Cs2Sn2PSb (P3m1)

Cs2Sn2PSb was modelled from Rb2Sn2PAs (P3m1) by replacing As by Sb, then replacing Rb by Cs.

How was it computed?
Our DFT code relaxed the cell in HSE06, with our DFT code's soft PAW datasets, plane waves to 420 eV, Gaussian smearing of 0.02 eV. A copy was also relaxed with r2SCAN (our DFT code) and the machine-learned potential MACE-MPA-0.

Computing times, on virtual CPUs of a shared AMD EPYC server
Method | k-points | One run
HSE06 (our DFT code) | 7×7×2 | 78 s on 2 CPUs
r2SCAN (our DFT code) | 7×7×2 | 56 s on 1 CPU
MS2 (VASP) | 7×7×2 | not given
HSE12 (VASP) | 4×4×1 | not given
MACE-MPA-0 | n/a | under 1 s on 1 CPU
One run is the wall time to compute the 6-atom cell from scratch, at fixed geometry with those k-points, plus any analysis of its bands, orbitals and charges, which differs between methods.

Spin-orbit coupling is left out of the properties listed below, though the crystal holds Sb. The formation energy's elemental references include orthorhombic P.

Where are the atoms?
data_Cs2Sn2PSb
_symmetry_space_group_name_H-M 'P3m1'
_symmetry_Int_Tables_number 156
_cell_length_a 4.302
_cell_length_b 4.302
_cell_length_c 14.088
_cell_angle_alpha 90
_cell_angle_beta 90
_cell_angle_gamma 120
loop_
_atom_site_label
_atom_site_fract_x
_atom_site_fract_y
_atom_site_fract_z
P1 0.3333 0.6667 0.8192
Sb1 0 0 0.3197
Cs1 0 0 0.9968
Cs2 0.3333 0.6667 0.5198
Sn1 0.6667 0.3333 0.7377
Sn2 0.6667 0.3333 0.2178

What does the calculation predict?
Property | HSE06 | r2SCAN | MACE-MPA-0
Band gap (eV) | 0.63 | 0.51 | n/a
Formation energy (eV/atom) | −0.331 | −0.403 | −0.318
Volume per atom (Å³) | 37.64 | 37.85 | 37.70
Bulk modulus (GPa) | n/a | n/a | 20
Harmonic-mean electron mass (m_e) | n/a | 0.382 | n/a
Harmonic-mean hole mass (m_e) | n/a | 0.41 | n/a

In HSE06 the gap is indirect. SOGGA11 in the program VASP disagrees on the formation energy, giving −0.115 eV/atom.

What is known of its stability?
At 0 K, HSE06 finds no imaginary vibration at the zone centre.